Relaxed structures: ZrFe6Ge6

In ZrFe6Ge6, the spins of the Fe atoms were started parallel, alternating in sign from one plane of Fe to the next, or absent. The atoms, the lattice and the sizes of the moments relaxed in each state.

ZrFe6Ge6 (P6/mmm), spins ferromagnetic, relaxed in PBE (VASP):
{"group": "P6/mmm", "cell": {"a": 5.064, "c": 8.099}, "sites": [["Fe", "6i", 0, 0.5, 0.2491], ["Ge", "2c", "1/3", "2/3", 0], ["Ge", "2d", "1/3", "2/3", 0.5], ["Ge", "2e", 0, 0, 0.3422], ["Zr", "1a", 0, 0, 0]]}

ZrFe6Ge6 (P6/mmm), spins alternating (0001) planes, relaxed in PBE (VASP):
{"group": "P6/mmm", "cell": {"a": 5.07, "c": 8.096}, "sites": [["Fe", "6i", 0, 0.5, 0.2497], ["Ge", "2c", "1/3", "2/3", 0], ["Ge", "2d", "1/3", "2/3", 0.5], ["Ge", "2e", 0, 0, 0.3405], ["Zr", "1a", 0, 0, 0]]}

ZrFe6Ge6 (P6/mmm), no spin, relaxed in PBE (VASP):
{"group": "P6/mmm", "cell": {"a": 5.059, "c": 7.828}, "sites": [["Fe", "6i", 0, 0.5, 0.2484], ["Ge", "2c", "1/3", "2/3", 0], ["Ge", "2d", "1/3", "2/3", 0.5], ["Ge", "2e", 0, 0, 0.3418], ["Zr", "1a", 0, 0, 0]]}
